Relaxed structures: In3Cu5O4

Hydrostatic pressure was applied to In3Cu5O4. The atoms and the lattice relaxed at each pressure.

In3Cu5O4 (Cm), at 1.5 GPa, relaxed in r2SCAN (VASP):
{"group": "Cm", "cell": {"a": 5.888, "b": 6.156, "c": 10.273, "beta": 90.56}, "sites": [["Cu", "2a", 0.2239, 0, 0.2093], ["Cu", "2a", 0.2541, 0.5, 0.5834], ["Cu", "2a", 0.2705, 0, 0.5847], ["Cu", "4b", 0.0192, 0.2562, 0.3892], ["In", "2a", 0.144, 0.5, 0.0858], ["In", "4b", 0.0179, 0.2362, 0.8491], ["O", "2a", 0.0116, 0, 0.4833], ["O", "2a", 0.0148, 0.5, 0.6958], ["O", "2a", 0.0154, 0.5, 0.2845], ["O", "2a", 0.4914, 0.5, 0.0966]]}

In3Cu5O4 (Cm), at 1.5 GPa, relaxed in PBEsol (VASP):
{"group": "Cm", "cell": {"a": 5.861, "b": 6.1, "c": 10.229, "beta": 90.49}, "sites": [["Cu", "2a", 0.2234, 0, 0.2082], ["Cu", "2a", 0.255, 0.5, 0.5844], ["Cu", "2a", 0.2716, 0, 0.5847], ["Cu", "4b", 0.0182, 0.2572, 0.3905], ["In", "2a", 0.1459, 0.5, 0.0854], ["In", "4b", 0.0147, 0.2349, 0.8501], ["O", "2a", 0.0121, 0, 0.4842], ["O", "2a", 0.0139, 0.5, 0.2849], ["O", "2a", 0.015, 0.5, 0.6959], ["O", "2a", 0.4972, 0.5, 0.0911]]}

In3Cu5O4 (Cm), at 3 GPa, relaxed in r2SCAN (VASP):
{"group": "Cm", "cell": {"a": 5.849, "b": 6.101, "c": 10.252, "beta": 90.46}, "sites": [["Cu", "2a", 0.225, 0, 0.2092], ["Cu", "2a", 0.2527, 0.5, 0.5842], ["Cu", "2a", 0.2693, 0, 0.5855], ["Cu", "4b", 0.0203, 0.2565, 0.3888], ["In", "2a", 0.1437, 0.5, 0.0841], ["In", "4b", 0.0165, 0.2353, 0.8501], ["O", "2a", 0.0106, 0, 0.4836], ["O", "2a", 0.0133, 0.5, 0.6972], ["O", "2a", 0.0189, 0.5, 0.2829], ["O", "2a", 0.4929, 0.5, 0.0954]]}

In3Cu5O4 (Cm), at 3 GPa, relaxed in PBEsol (VASP):
{"group": "Cm", "cell": {"a": 5.816, "b": 6.043, "c": 10.221, "beta": 90.4}, "sites": [["Cu", "2a", 0.2235, 0, 0.2083], ["Cu", "2a", 0.2549, 0.5, 0.5853], ["Cu", "2a", 0.2715, 0, 0.5854], ["Cu", "4b", 0.0197, 0.2577, 0.3901], ["In", "2a", 0.1442, 0.5, 0.0837], ["In", "4b", 0.0128, 0.2343, 0.8509], ["O", "2a", 0.0121, 0, 0.4844], ["O", "2a", 0.0144, 0.5, 0.6973], ["O", "2a", 0.017, 0.5, 0.2832], ["O", "2a", 0.4975, 0.5, 0.0903]]}

In3Cu5O4 (Cm), at 4.5 GPa, relaxed in r2SCAN (VASP):
{"group": "Cm", "cell": {"a": 5.812, "b": 6.053, "c": 10.227, "beta": 90.43}, "sites": [["Cu", "2a", 0.2264, 0, 0.2093], ["Cu", "2a", 0.2514, 0.5, 0.5849], ["Cu", "2a", 0.2677, 0, 0.5864], ["Cu", "4b", 0.0212, 0.2568, 0.3883], ["In", "2a", 0.1435, 0.5, 0.0826], ["In", "4b", 0.0149, 0.2345, 0.8509], ["O", "2a", 0.0093, 0, 0.4837], ["O", "2a", 0.0119, 0.5, 0.6984], ["O", "2a", 0.0231, 0.5, 0.2816], ["O", "2a", 0.4944, 0.5, 0.0946]]}

In3Cu5O4 (Cm), at 4.5 GPa, relaxed in PBEsol (VASP):
{"group": "Cm", "cell": {"a": 5.774, "b": 5.992, "c": 10.215, "beta": 90.41}, "sites": [["Cu", "2a", 0.2247, 0, 0.2086], ["Cu", "2a", 0.2537, 0.5, 0.5861], ["Cu", "2a", 0.2703, 0, 0.586], ["Cu", "4b", 0.021, 0.2581, 0.3897], ["In", "2a", 0.1433, 0.5, 0.0822], ["In", "4b", 0.0109, 0.2338, 0.8516], ["O", "2a", 0.0107, 0, 0.4845], ["O", "2a", 0.0132, 0.5, 0.6985], ["O", "2a", 0.0216, 0.5, 0.2818], ["O", "2a", 0.4987, 0.5, 0.0897]]}

In3Cu5O4 (Cm), at 6 GPa, relaxed in r2SCAN (VASP):
{"group": "Cm", "cell": {"a": 5.776, "b": 6.009, "c": 10.211, "beta": 90.44}, "sites": [["Cu", "2a", 0.2281, 0, 0.2095], ["Cu", "2a", 0.2505, 0.5, 0.5857], ["Cu", "2a", 0.2669, 0, 0.5867], ["Cu", "4b", 0.0222, 0.257, 0.388], ["In", "2a", 0.1432, 0.5, 0.0812], ["In", "4b", 0.0126, 0.2339, 0.8515], ["O", "2a", 0.0079, 0, 0.4838], ["O", "2a", 0.0106, 0.5, 0.6995], ["O", "2a", 0.0274, 0.5, 0.2805], ["O", "2a", 0.4958, 0.5, 0.094]]}

In3Cu5O4 (Cm), at 6 GPa, relaxed in PBEsol (VASP):
{"group": "Cm", "cell": {"a": 5.731, "b": 5.948, "c": 10.203, "beta": 90.76}, "sites": [["Cu", "2a", 0.2299, 0, 0.2097], ["Cu", "2a", 0.2493, 0.5, 0.587], ["Cu", "2a", 0.2652, 0, 0.5865], ["Cu", "4b", 0.0225, 0.258, 0.3889], ["In", "2a", 0.145, 0.5, 0.0806], ["In", "4b", 0.0088, 0.2332, 0.8521], ["O", "2a", 0.0025, 0, 0.0898], ["O", "2a", 0.0045, 0, 0.4841], ["O", "2a", 0.0094, 0.5, 0.6996], ["O", "2a", 0.0316, 0.5, 0.2806]]}
